Relaxed structures: HfTa3Si2

In HfTa3Si2, every Hf atom was replaced by Ti, Zr or Nb. Each began in the structure of HfTa3Si2, and the atoms and the lattice relaxed within its symmetry.

HfTa3Si2 (Fmm2), relaxed in BEEF-vdW (VASP):
{"group": "Fmm2", "cell": {"a": 5.113, "b": 8.921, "c": 8.805}, "sites": [["Hf", "4a", 0, 0, 0.9999], ["Si", "8b", 0.25, 0.25, 0.4074], ["Ta", "4a", 0, 0, 0.3248], ["Ta", "8c", 0, 0.1609, 0.6581]]}

HfTa3Si2 (Fmm2), relaxed in r2SCAN+SOC (our DFT code):
{"group": "Fmm2", "cell": {"a": 5.081, "b": 8.89, "c": 8.771}, "sites": [["Hf", "4a", 0, 0, 0.9999], ["Si", "8b", 0.25, 0.25, 0.4074], ["Ta", "4a", 0, 0, 0.3247], ["Ta", "8c", 0, 0.161, 0.6582]]}

HfTa3Si2 (Fmm2), relaxed in HSE06 (our DFT code):
{"group": "Fmm2", "cell": {"a": 5.09, "b": 8.892, "c": 8.771}, "sites": [["Hf", "4a", 0, 0, 0.9994], ["Si", "8b", 0.25, 0.25, 0.4074], ["Ta", "4a", 0, 0, 0.3252], ["Ta", "8c", 0, 0.1617, 0.6581]]}

TiTa3Si2 (Fmm2), relaxed in PBEsol (our DFT code):
{"group": "Fmm2", "cell": {"a": 5.006, "b": 8.671, "c": 8.636}, "sites": [["Si", "8b", 0.25, 0.25, 0.4109], ["Ta", "4a", 0, 0, 0.3189], ["Ta", "8c", 0, 0.16, 0.6601], ["Ti", "4a", 0, 0, 0.995]]}

TiTa3Si2 (Fmm2), relaxed in BEEF-vdW (VASP):
{"group": "Fmm2", "cell": {"a": 5.04, "b": 8.751, "c": 8.713}, "sites": [["Si", "8b", 0.25, 0.25, 0.4109], ["Ta", "4a", 0, 0, 0.3191], ["Ta", "8c", 0, 0.1602, 0.6601], ["Ti", "4a", 0, 0, 0.9947]]}

TiTa3Si2 (Fmm2), relaxed in r2SCAN+SOC (our DFT code):
{"group": "Fmm2", "cell": {"a": 5.012, "b": 8.729, "c": 8.679}, "sites": [["Si", "8b", 0.25, 0.25, 0.4106], ["Ta", "4a", 0, 0, 0.3196], ["Ta", "8c", 0, 0.1603, 0.6599], ["Ti", "4a", 0, 0, 0.9951]]}

TiTa3Si2 (Fmm2), relaxed in HSE06 (our DFT code):
{"group": "Fmm2", "cell": {"a": 5.013, "b": 8.719, "c": 8.672}, "sites": [["Si", "8b", 0.25, 0.25, 0.4108], ["Ta", "4a", 0, 0, 0.3203], ["Ta", "8c", 0, 0.1609, 0.6599], ["Ti", "4a", 0, 0, 0.9939]]}

ZrTa3Si2 (Fmm2), relaxed in BEEF-vdW (VASP):
{"group": "Fmm2", "cell": {"a": 5.138, "b": 8.945, "c": 8.822}, "sites": [["Si", "8b", 0.25, 0.25, 0.4073], ["Ta", "4a", 0, 0, 0.3245], ["Ta", "8c", 0, 0.1614, 0.6583], ["Zr", "4a", 0, 0, 0.9999]]}

ZrTa3Si2 (Fmm2), relaxed in r2SCAN+SOC (our DFT code):
{"group": "Fmm2", "cell": {"a": 5.108, "b": 8.929, "c": 8.79}, "sites": [["Si", "8b", 0.25, 0.25, 0.4071], ["Ta", "4a", 0, 0, 0.3248], ["Ta", "8c", 0, 0.1615, 0.6583], ["Zr", "4a", 0, 0, 0.0003]]}

ZrTa3Si2 (Fmm2), relaxed in HSE06 (our DFT code):
{"group": "Fmm2", "cell": {"a": 5.108, "b": 8.916, "c": 8.787}, "sites": [["Si", "8b", 0.25, 0.25, 0.4074], ["Ta", "4a", 0, 0, 0.325], ["Ta", "8c", 0, 0.162, 0.6584], ["Zr", "4a", 0, 0, 0.9992]]}

NbTa3Si2 (Fmm2), relaxed in PBEsol (our DFT code):
{"group": "Fmm2", "cell": {"a": 5.05, "b": 8.682, "c": 8.681}, "sites": [["Nb", "4a", 0, 0, 0.995], ["Si", "8b", 0.25, 0.25, 0.4099], ["Ta", "4a", 0, 0, 0.3209], ["Ta", "8c", 0, 0.163, 0.66]]}

NbTa3Si2 (Fmm2), relaxed in BEEF-vdW (VASP):
{"group": "Fmm2", "cell": {"a": 5.083, "b": 8.763, "c": 8.763}, "sites": [["Nb", "4a", 0, 0, 0.9947], ["Si", "8b", 0.25, 0.25, 0.4099], ["Ta", "4a", 0, 0, 0.3212], ["Ta", "8c", 0, 0.1633, 0.66]]}

NbTa3Si2 (Fmm2), relaxed in r2SCAN+SOC (our DFT code):
{"group": "Fmm2", "cell": {"a": 5.06, "b": 8.735, "c": 8.728}, "sites": [["Nb", "4a", 0, 0, 0.9948], ["Si", "8b", 0.25, 0.25, 0.4097], ["Ta", "4a", 0, 0, 0.3218], ["Ta", "8c", 0, 0.1635, 0.6598]]}

NbTa3Si2 (Fmm2), relaxed in HSE06 (our DFT code):
{"group": "Fmm2", "cell": {"a": 5.059, "b": 8.723, "c": 8.723}, "sites": [["Nb", "4a", 0, 0, 0.0062], ["Si", "8b", 0.25, 0.25, 0.0901], ["Ta", "4a", 0, 0, 0.6779], ["Ta", "8c", 0, 0.164, 0.34]]}

NbTa3Si2 (Fmm2), held on the lattice of HfTa3Si2, relaxed in r2SCAN (our DFT code):
{"group": "Fmm2", "cell": {"a": 5.088, "b": 8.888, "c": 8.773}, "sites": [["Nb", "4a", 0, 0, 0.9938], ["Si", "8b", 0.25, 0.25, 0.4097], ["Ta", "4a", 0, 0, 0.3227], ["Ta", "8c", 0, 0.1634, 0.6599]]}

NbTa3Si2 (Fmm2), held on the lattice of HfTa3Si2, relaxed in PBEsol (our DFT code):
{"group": "Fmm2", "cell": {"a": 5.075, "b": 8.839, "c": 8.722}, "sites": [["Nb", "4a", 0, 0, 0.9941], ["Si", "8b", 0.25, 0.25, 0.4099], ["Ta", "4a", 0, 0, 0.322], ["Ta", "8c", 0, 0.1627, 0.6599]]}

NbTa3Si2 (Fmm2), held on the lattice of HfTa3Si2, relaxed in BEEF-vdW (VASP):
{"group": "Fmm2", "cell": {"a": 5.113, "b": 8.921, "c": 8.805}, "sites": [["Nb", "4a", 0, 0, 0.9938], ["Si", "8b", 0.25, 0.25, 0.4099], ["Ta", "4a", 0, 0, 0.3222], ["Ta", "8c", 0, 0.163, 0.6599]]}

NbTa3Si2 (Fmm2), held on the lattice of HfTa3Si2, relaxed in r2SCAN+SOC (our DFT code):
{"group": "Fmm2", "cell": {"a": 5.081, "b": 8.89, "c": 8.771}, "sites": [["Nb", "4a", 0, 0, 0.994], ["Si", "8b", 0.25, 0.25, 0.4097], ["Ta", "4a", 0, 0, 0.3227], ["Ta", "8c", 0, 0.1634, 0.6598]]}

NbTa3Si2 (Fmm2), held on the lattice of HfTa3Si2, relaxed in HSE06 (our DFT code):
{"group": "Fmm2", "cell": {"a": 5.09, "b": 8.893, "c": 8.772}, "sites": [["Nb", "4a", 0, 0, 0.9929], ["Si", "8b", 0.25, 0.25, 0.4099], ["Ta", "4a", 0, 0, 0.3231], ["Ta", "8c", 0, 0.1638, 0.66]]}
